Computed properties of CsAsCl6 (F-43m)

CsAsCl6 was built from CsVCl6 (R-3m) by relaxing it anew from a structure of space group F-43m, then replacing V by As.

The geometry is from HSE06 (our DFT code, 420 eV cutoff) under symmetry constraints. Values from r2SCAN (our DFT code), the machine-learned potential PET-OMat-S and SCAN (VASP) follow a separate relaxation.

Computing times, on virtual CPUs of a shared AMD EPYC server
Method | k-points | One run
HSE06 (our DFT code) | 4×4×4 | 66 s on 2 CPUs
r2SCAN (our DFT code) | 4×4×4 | 22 s on 1 CPU
SCAN (VASP) | 4×4×4 | not given
MS-B86bl (VASP) | 4×4×4 | not given
RS-DDH (VASP) | 2×2×2 | not given
PET-OMat-S | n/a | under 1 s on 1 CPU
One run is the wall time to compute the 8-atom cell from scratch, at fixed geometry with those k-points, plus any analysis of its bands, orbitals and charges, which differs between methods. One run of RS-DDH (VASP) leaves out the run for its permittivity.

The crystal is cubic (F-43m). Its primitive cell in POSCAR format:
CsAsCl6
1.0
0 5.2674 5.2674
5.2674 0 5.2674
5.2674 5.2674 0
Cl As Cs
6 1 1
Direct
0.9639 0.5361 0.5361
0.9639 0.9639 0.5361
0.5361 0.9639 0.9639
0.5361 0.5361 0.9639
0.5361 0.9639 0.5361
0.9639 0.5361 0.9639
0.75 0.75 0.75
0 0 0

As has 6 Cl at 2.25 Å.

Property | HSE06 | r2SCAN | PET-OMat-S | SCAN
Band gap (eV) | 2.55 | 1.34 | n/a | 1.20
Formation energy (eV/atom) | −0.960 | −1.067 | −1.093 | −1.068
Volume per atom (Å³) | 36.54 | 34.10 | 36.96 | 33.28
Bulk modulus (GPa) | 4 | 6 | 5 | n/a
Harmonic-mean electron mass (m_e) | 0.889 | 0.784 | n/a | 0.731
Shear modulus (GPa) | 2 | 2 | 1 | n/a
Debye temperature from elasticity (K) | 81 | 100 | 77 | n/a
Highest TO phonon at Γ (cm⁻¹) | n/a | n/a | 311 | n/a

In HSE06 the gap is direct. The hybrid RS-DDH in the program VASP disagrees on the band gap, giving 4.58 eV. MS-B86bl in the program VASP disagrees on the harmonic-mean electron mass, giving 1.569 m_e.

At 0 K, PBEsol in our DFT code finds no imaginary vibration at the zone centre.